Relaxed structures: TaVMo2O11

Sheets with different numbers of (0001) layers were taken from layered TaVMo2O11, stacked as in the bulk. Each sheet stands free in vacuum, and its atoms and in-plane lattice relaxed.

TaVMo2O11 (R3m), relaxed in HSE06+D3 (VASP):
{"group": "R3m", "cell": {"a": 5.501, "c": 25.253}, "sites": [["Mo", "3a", 0, 0, 0.1132], ["Mo", "3a", 0, 0, 0.8899], ["O", "3a", 0, 0, 0.1798], ["O", "3a", 0, 0, 0.8226], ["O", "9b", 0.0169, 0.5084, 0.2469], ["O", "9b", 0.173, 0.346, 0.0876], ["O", "9b", 0.1738, 0.3475, 0.3309], ["Ta", "3a", 0, 0, 0.3694], ["V", "3a", 0, 0, 0.6289]]}

TaVMo2O11 (R3m), relaxed in rev-vdW-DF2 (VASP):
{"group": "R3m", "cell": {"a": 5.555, "c": 25.036}, "sites": [["Mo", "3a", 0, 0, 0.1153], ["Mo", "3a", 0, 0, 0.8879], ["O", "3a", 0, 0, 0.1837], ["O", "3a", 0, 0, 0.8189], ["O", "9b", 0.018, 0.509, 0.2452], ["O", "9b", 0.1731, 0.3462, 0.3309], ["O", "9b", 0.1734, 0.3468, 0.0893], ["Ta", "3a", 0, 0, 0.37], ["V", "3a", 0, 0, 0.6277]]}

TaVMo2O11 (R3m), relaxed in r2SCAN+D3(BJ) (VASP):
{"group": "R3m", "cell": {"a": 5.521, "c": 24.798}, "sites": [["Mo", "3a", 0, 0, 0.1126], ["Mo", "3a", 0, 0, 0.8841], ["O", "3a", 0, 0, 0.1819], ["O", "3a", 0, 0, 0.8154], ["O", "9b", 0.013, 0.5065, 0.0024], ["O", "9b", 0.0136, 0.5068, 0.2436], ["O", "9b", 0.1758, 0.3515, 0.0886], ["Ta", "3a", 0, 0, 0.6299], ["V", "3a", 0, 0, 0.3724]]}

TaVMo2O11 (R3m), relaxed in vdW-DF-C09 (SIESTA):
{"group": "R3m", "cell": {"a": 5.55, "c": 24.086}, "sites": [["Mo", "3a", 0, 0, 0.1185], ["Mo", "3a", 0, 0, 0.885], ["O", "3a", 0, 0, 0.19], ["O", "3a", 0, 0, 0.8129], ["O", "9b", 0.0207, 0.5104, 0.2421], ["O", "9b", 0.1731, 0.3461, 0.3309], ["O", "9b", 0.1746, 0.3493, 0.0923], ["Ta", "3a", 0, 0, 0.371], ["V", "3a", 0, 0, 0.6265]]}

A sheet of TaVMo2O11 (R3m), 1 layer, relaxed in HSE06+D3 (VASP):
15
Lattice="5.5175 0 0 -2.7588 4.7783 0 0 0 22.132" pbc="T T F"
O 0 0 6.583
Mo 0 0 8.253
O 1.439 0.831 8.878
O 4.078 0.831 8.878
O 2.759 3.116 8.878
Ta 2.759 1.593 10.208
O -1.321 2.423 11.158
O 1.321 2.423 11.158
O 0 4.711 11.158
V 0 3.186 12.076
O 0 1.683 13.28
O -1.301 3.937 13.28
O 1.301 3.937 13.28
Mo 0 0 13.874
O 0 0 15.543

A sheet of TaVMo2O11 (R3m), 1 layer, relaxed in rev-vdW-DF2 (VASP):
15
Lattice="5.5742 0 0 -2.7871 4.8274 0 0 0 22.132" pbc="T T F"
O 0 0 6.531
Mo 0 0 8.227
O 1.457 0.841 8.857
O 4.118 0.841 8.857
O 2.787 3.145 8.857
Ta 2.787 1.609 10.195
O -1.34 2.445 11.157
O 1.34 2.445 11.157
O 0 4.765 11.157
V 0 3.218 12.091
O 0 1.703 13.302
O -1.312 3.976 13.302
O 1.312 3.976 13.302
Mo 0 0 13.897
O 0 0 15.595

A sheet of TaVMo2O11 (R3m), 1 layer, relaxed in r2SCAN+D3(BJ) (VASP):
15
Lattice="5.5463 0 0 -2.7731 4.8032 0 0 0 22.132" pbc="T T F"
O 0 0 6.557
Mo 0 0 8.242
O 1.45 0.837 8.868
O 4.096 0.837 8.868
O 2.773 3.129 8.868
Ta 2.773 1.601 10.202
O -1.332 2.433 11.157
O 1.332 2.433 11.157
O 0 4.74 11.157
V 0 3.202 12.085
O 0 1.696 13.292
O -1.304 3.955 13.292
O 1.304 3.955 13.292
Mo 0 0 13.882
O 0 0 15.568

A sheet of TaVMo2O11 (R3m), 1 layer, relaxed in vdW-DF-C09 (SIESTA):
15
Lattice="5.5591 0 0 -2.7796 4.8144 0 0 0 22.132" pbc="T T F"
O 0 0 6.544
Mo 0 0 8.248
O 1.462 0.844 8.868
O 4.097 0.844 8.868
O 2.78 3.126 8.868
Ta 2.78 1.605 10.203
O -1.336 2.438 11.155
O 1.336 2.438 11.155
O 0 4.753 11.155
V 0 3.21 12.084
O 0 1.71 13.295
O -1.298 3.959 13.295
O 1.298 3.959 13.295
Mo 0 0 13.874
O 0 0 15.579

A sheet of TaVMo2O11 (R3m), 2 layers, relaxed in HSE06+D3 (VASP):
30
Lattice="5.5075 0 0 -2.7537 4.7696 0 0 0 30.4779" pbc="T T F"
O 0 0 6.535
Mo 0 0 8.205
O 1.438 0.83 8.833
O 4.07 0.83 8.833
O 2.754 3.11 8.833
Ta 2.754 1.59 10.167
O -1.316 2.42 11.115
O 1.316 2.42 11.115
O 0 4.7 11.115
V 0 3.18 12.033
O 0 1.672 13.233
O -1.306 3.934 13.233
O 1.306 3.934 13.233
Mo 0 0 13.835
O 2.754 1.59 14.945
O 0 0 15.524
Mo 2.754 1.59 16.634
O -1.325 2.415 17.269
O 1.325 2.415 17.269
O 0 4.709 17.269
Ta 0 3.18 18.595
O 0 1.524 19.549
O -1.434 4.008 19.549
O 1.434 4.008 19.549
V 0 0 20.465
O 1.297 0.749 21.672
O 4.21 0.749 21.672
O 2.754 3.272 21.672
Mo 2.754 1.59 22.268
O 2.754 1.59 23.937

A sheet of TaVMo2O11 (R3m), 2 layers, relaxed in rev-vdW-DF2 (VASP):
30
Lattice="5.5616 0 0 -2.7808 4.8165 0 0 0 30.4779" pbc="T T F"
O 0 0 6.501
Mo 0 0 8.197
O 1.455 0.84 8.831
O 4.107 0.84 8.831
O 2.781 3.137 8.831
Ta 2.781 1.606 10.174
O -1.335 2.44 11.134
O 1.335 2.44 11.134
O 0 4.752 11.134
V 0 3.211 12.07
O 0 1.692 13.28
O -1.315 3.971 13.28
O 1.315 3.971 13.28
Mo 0 0 13.884
O 2.781 1.606 14.865
O 0 0 15.604
Mo 2.781 1.606 16.584
O -1.334 2.441 17.225
O 1.334 2.441 17.225
O 0 4.752 17.225
Ta 0 3.211 18.561
O 0 1.545 19.526
O -1.443 4.044 19.526
O 1.443 4.044 19.526
V 0 0 20.461
O 1.308 0.755 21.675
O 4.254 0.755 21.675
O 2.781 3.306 21.675
Mo 2.781 1.606 22.274
O 2.781 1.606 23.971

A sheet of TaVMo2O11 (R3m), 2 layers, relaxed in r2SCAN+D3(BJ) (VASP):
30
Lattice="5.5299 0 0 -2.765 4.7891 0 0 0 30.4779" pbc="T T F"
O 0 0 6.55
Mo 0 0 8.235
O 1.448 0.836 8.867
O 4.082 0.836 8.867
O 2.765 3.118 8.867
Ta 2.765 1.596 10.207
O -1.326 2.427 11.16
O 1.326 2.427 11.16
O 0 4.724 11.16
V 0 3.193 12.091
O 0 1.683 13.296
O -1.307 3.948 13.296
O 1.307 3.948 13.296
Mo 0 0 13.899
O 2.765 1.596 14.858
O 0 0 15.609
Mo 2.765 1.596 16.567
O -1.327 2.427 17.208
O 1.327 2.427 17.208
O 0 4.725 17.208
Ta 0 3.193 18.54
O 0 1.536 19.501
O -1.435 4.021 19.501
O 1.435 4.021 19.501
V 0 0 20.429
O 1.299 0.75 21.641
O 4.231 0.75 21.641
O 2.765 3.29 21.641
Mo 2.765 1.596 22.236
O 2.765 1.596 23.922

A sheet of TaVMo2O11 (R3m), 2 layers, relaxed in vdW-DF-C09 (SIESTA):
30
Lattice="5.5527 0 0 -2.7764 4.8088 0 0 0 30.4779" pbc="T T F"
O 0 0 6.695
Mo 0 0 8.399
O 1.461 0.844 9.021
O 4.091 0.844 9.021
O 2.776 3.121 9.021
Ta 2.776 1.603 10.36
O -1.333 2.436 11.308
O 1.333 2.436 11.308
O 0 4.745 11.308
V 0 3.206 12.236
O 0 1.703 13.445
O -1.302 3.957 13.445
O 1.302 3.957 13.445
Mo 0 0 14.024
O 2.776 1.603 14.711
O 0 0 15.754
Mo 2.776 1.603 16.439
O -1.321 2.443 17.062
O 1.321 2.443 17.062
O 0 4.732 17.062
Ta 0 3.206 18.395
O 0 1.543 19.349
O -1.44 4.037 19.349
O 1.44 4.037 19.349
V 0 0 20.276
O 1.296 0.748 21.49
O 4.257 0.748 21.49
O 2.776 3.312 21.49
Mo 2.776 1.603 22.072
O 2.776 1.603 23.777
